Relaxed structures: FeMoS4Cl

In FeMoS4Cl, every Fe atom was replaced by V, Cr, Mn or Ru. Each began in the structure of FeMoS4Cl, and the atoms and the lattice relaxed within its symmetry.

FeMoS4Cl (P4/nmm), spin-polarized, relaxed in vdW-DF2 (VASP):
{"group": "P4/nmm", "origin": 2, "cell": {"a": 8.091, "c": 5.767}, "sites": [["Cl", "2c", 0.25, 0.25, 0.2717], ["Fe", "2c", 0.25, 0.25, 0.8916], ["Mo", "2a", 0.25, 0.75, 0], ["S", "8i", 0.0344, 0.75, 0.2429]]}

CrMoS4Cl (P4/nmm), spin-polarized, relaxed in r2SCAN+rVV10 (our DFT code):
{"group": "P4/nmm", "origin": 2, "cell": {"a": 8.133, "c": 5.146}, "sites": [["Cl", "2c", 0.25, 0.25, 0.255], ["Cr", "2c", 0.25, 0.25, 0.815], ["Mo", "2a", 0.25, 0.75, 0], ["S", "8i", 0.0377, 0.75, 0.2594]]}

MnMoS4Cl (P4/nmm), spin-polarized, relaxed in r2SCAN+rVV10 (our DFT code):
{"group": "P4/nmm", "origin": 2, "cell": {"a": 8.02, "c": 5.391}, "sites": [["Cl", "2c", 0.25, 0.25, 0.2741], ["Mn", "2c", 0.25, 0.25, 0.857], ["Mo", "2a", 0.25, 0.75, 0], ["S", "8i", 0.0384, 0.75, 0.2561]]}

RuMoS4Cl (P4/nmm), unstable to distortion according to a learned potential, relaxed in vdW-DF2 (VASP):
{"group": "P4/nmm", "origin": 2, "cell": {"a": 8.228, "c": 5.269}, "sites": [["Cl", "2c", 0.25, 0.25, 0.2388], ["Mo", "2a", 0.25, 0.75, 0], ["Ru", "2c", 0.25, 0.25, 0.7329], ["S", "8i", 0.0381, 0.75, 0.2648]]}

RuMoS4Cl (P4/nmm), unstable to distortion according to a learned potential, relaxed in r2SCAN+rVV10 (our DFT code):
{"group": "P4/nmm", "origin": 2, "cell": {"a": 7.968, "c": 5.062}, "sites": [["Cl", "2c", 0.25, 0.25, 0.2285], ["Mo", "2a", 0.25, 0.75, 0], ["Ru", "2c", 0.25, 0.25, 0.7167], ["S", "8i", 0.037, 0.75, 0.2715]]}
